Crystal record: Ta4TiVO12 (Cm)

This crystal was modelled from Ta2TiO6 (C2/m) by rearranging the Ti and Ta atoms into a pattern of space group Cm, then replacing 50% of the Ti by V in an ordered pattern.

We optimised the atoms and lattice with plane-wave r2SCAN in VASP, keeping the symmetry. For comparison we relaxed it with PBEsol (VASP) and the machine-learned potential MACE-MPA-0.

Computing times, on virtual CPUs of a shared Intel Xeon server
Method | k-points | One run
r2SCAN (VASP) | 6×6×5 | not given
r2SCAN (GPAW) | 6×6×5 | 49 min on 8 CPUs
PBEsol (VASP) | 6×6×5 | not given
HSE06 (VASP) | 3×3×3 | not given
MACE-MPA-0 | n/a | under 1 s on 1 CPU
PBEsol+DMFT (w2dynamics) | 6×6×6 | not given
One run is the wall time to compute the 18-atom cell from scratch, at fixed geometry with those k-points, plus any analysis of its bands, orbitals and charges, which differs between methods. DMFT's k-points and times are for primitive cells, which can have fewer atoms, and one run covers its bands and all the iterations of its loop.

r2SCAN tends to overstate a metal's moments. The spins were started parallel, and another order may lie lower.

The crystal is monoclinic (Cm). Its primitive cell in POSCAR format:
Ta4TiVO12
1.0
4.5488 -3.3717 0.0531
4.5451 3.3767 0.0565
-3.0229 -0.005 6.7444
O V Ta Ti
12 1 4 1
Direct
0.7034 0.31 0.0048
0.3052 0.7081 0.0048
0.1065 0.1113 0.3118
0.8874 0.8922 0.6884
0.2422 0.247 0.0393
0.7606 0.7654 0.966
0.4315 0.4363 0.6256
0.5648 0.5695 0.3711
0.952 0.3634 0.6627
0.0296 0.6418 0.3326
0.637 0.0344 0.3326
0.3586 0.9568 0.6627
0.0006 0.0054 0.9997
0.0023 0.0071 0.5077
0.323 0.3278 0.322
0.6691 0.6739 0.68
0.6495 0.6543 0.1535
0.3334 0.3382 0.8348

Property | Method and value
Formation energy (eV/atom) | r2SCAN gives −3.025
Spin moment per atom (μB) | r2SCAN gives 0.27, PBEsol gives 0.16
Volume per atom (Å³) | r2SCAN gives 11.56, MACE-MPA-0 gives 11.86
Bulk modulus (GPa) | MACE-MPA-0 gives 185

It has no band gap in r2SCAN, and the states at the Fermi level are mainly Ta d and Ti d. Dynamical mean-field theory (PBEsol+DMFT in w2dynamics; U = 4.6 eV and J = 0.57 eV on Ti d; U = 5.8 eV and J = 0.64 eV on V d; a static U of 8 eV on O p) describes the paramagnet at 600 K. Such results depend on U and J, and some true Mott insulators stay metals. The paramagnet is a metal whose carriers scatter off the localised d electrons of V, so no mass enhancement is given. It has unscreened d moments of up to 2.9 μB.

At 0 K, MACE-MPA-0 finds no imaginary vibration in a supercell of 72 atoms.